Cd4Bi6O13 (Amm2)

This crystal was derived from Ca4Bi6O13 (Pm) by replacing Ca by Cd.

How was it computed?
Structure relaxed by r2SCAN in our DFT code. Also run on that structure: the hybrid HSE06 (VASP). Relaxed separately: PBEsol (our DFT code) and the machine-learned potential MACE-MPA-0.

Computing times, on virtual CPUs of a shared AMD EPYC server
Method | k-points | One run
r2SCAN (our DFT code) | 4×3×4 | 2 min on 1 CPU
PBEsol (our DFT code) | 4×3×4 | 78 s on 1 CPU
r2SCAN (our DFT code, second run) | 4×3×4 | 75 s on 1 CPU
MS-PBEl (VASP) | 4×3×4 | not given
HISS (our DFT code) | 2×2×2 | 1.7 min on 2 CPUs
HSE06 (VASP) | 2×2×2 | not given
MACE-MPA-0 | n/a | under 1 s on 1 CPU
One run is the wall time to compute the 23-atom cell from scratch, at fixed geometry with those k-points, plus any analysis of its bands, orbitals and charges, which differs between methods.

Spin-orbit coupling is left out of the properties listed below, though the crystal holds Bi.

Where are the atoms?
data_Cd4Bi6O13
_symmetry_space_group_name_H-M 'Amm2'
_symmetry_Int_Tables_number 38
_cell_length_a 7.333
_cell_length_b 17.271
_cell_length_c 5.793
_cell_angle_alpha 90
_cell_angle_beta 90
_cell_angle_gamma 90
loop_
_atom_site_label
_atom_site_fract_x
_atom_site_fract_y
_atom_site_fract_z
O1 0 0 0.6439
O2 0 0.2131 0.0478
O3 0.5 0.2244 0.0885
O4 0.2331 0.1547 0.4296
O5 0.2794 0.4097 0.4489
Cd1 0.2436 0.2852 0.2814
Bi1 0 0.1105 0.2327
Bi2 0.5 0.1161 0.2299
Bi3 0.2737 0 0.7102

Cd has 7 O at 2.29 to 2.59 Å.

What does the calculation predict?
Band gap (eV): r2SCAN gives 2.10, HSE06 gives 2.71, PBEsol gives 1.65
Formation energy (eV/atom): r2SCAN gives −1.241, PBEsol gives −1.146, MACE-MPA-0 gives −1.260
Volume per atom (Å³): r2SCAN gives 15.95, PBEsol gives 15.61, MACE-MPA-0 gives 16.43
Mean static permittivity: r2SCAN gives 26.6, PBEsol gives 29.6
Bulk modulus (GPa): PBEsol gives 69, MACE-MPA-0 gives 57
Harmonic-mean electron mass (m_e): PBEsol gives 0.329

In r2SCAN the gap is indirect; the valence edge is mainly O p.

What is known of its stability?
At 0 K, r2SCAN finds no imaginary vibration at the zone centre.